Relaxed structures: Sr2HfSnO6

In Sr2HfSnO6, one Sn atom in 4 was replaced by Al or Pb. All runs used one cell of 40 atoms, in which the atoms and the lattice relaxed.

Sr2HfSnO6 (C2/m), relaxed in PBEsol (VASP):
{"group": "C2/m", "cell": {"a": 9.916, "b": 5.738, "c": 5.766, "beta": 125.5}, "sites": [["Hf", "2b", 0, 0.5, 0], ["O", "4i", 0.2497, 0.5, 0.1753], ["O", "8j", 0.0406, 0.2504, 0.2904], ["Sn", "2c", 0, 0, 0.5], ["Sr", "4i", 0.2495, 0.5, 0.7411]]}

Al substituting for Sn in Sr2HfSnO6 (C2/m), 1 in 4, spin-polarized, relaxed in PBEsol (VASP):
{"group": "C2/m", "cell": {"a": 11.457, "b": 11.401, "c": 9.849, "beta": 125.45}, "sites": [["Al", "2a", 0, 0, 0], ["Hf", "4e", 0.25, 0.25, 0], ["Hf", "4i", 0.2493, 0, 0.5011], ["O", "4i", 0.1427, 0, 0.2395], ["O", "4i", 0.1657, 0.5, 0.2503], ["O", "8j", 0.1031, 0.3745, 0.9563], ["O", "8j", 0.1037, 0.1254, 0.4566], ["O", "8j", 0.108, 0.3757, 0.4671], ["O", "8j", 0.1102, 0.121, 0.9784], ["O", "8j", 0.1595, 0.2445, 0.7506], ["Sn", "2b", 0, 0.5, 0], ["Sn", "4h", 0, 0.2488, 0.5], ["Sr", "4i", 0.1179, 0, 0.758], ["Sr", "4i", 0.1309, 0.5, 0.7524], ["Sr", "8j", 0.1189, 0.2428, 0.2433]]}

Pb substituting for Sn in Sr2HfSnO6 (C2/m), 1 in 4, relaxed in PBEsol (VASP):
{"group": "C2/m", "cell": {"a": 11.581, "b": 11.522, "c": 9.96, "beta": 125.53}, "sites": [["Hf", "4e", 0.25, 0.25, 0], ["Hf", "4i", 0.2497, 0.5, 0.4988], ["O", "4i", 0.085, 0, 0.2577], ["O", "4i", 0.089, 0.5, 0.2496], ["O", "8j", 0.0863, 0.2462, 0.7502], ["O", "8j", 0.1439, 0.3754, 0.5383], ["O", "8j", 0.1443, 0.3749, 0.0387], ["O", "8j", 0.1476, 0.1252, 0.544], ["O", "8j", 0.1546, 0.1278, 0.0525], ["Pb", "2a", 0, 0, 0], ["Sn", "2b", 0, 0.5, 0], ["Sn", "4h", 0, 0.249, 0.5], ["Sr", "4i", 0.125, 0.5, 0.746], ["Sr", "4i", 0.1325, 0, 0.7496], ["Sr", "8j", 0.1306, 0.2517, 0.2517]]}
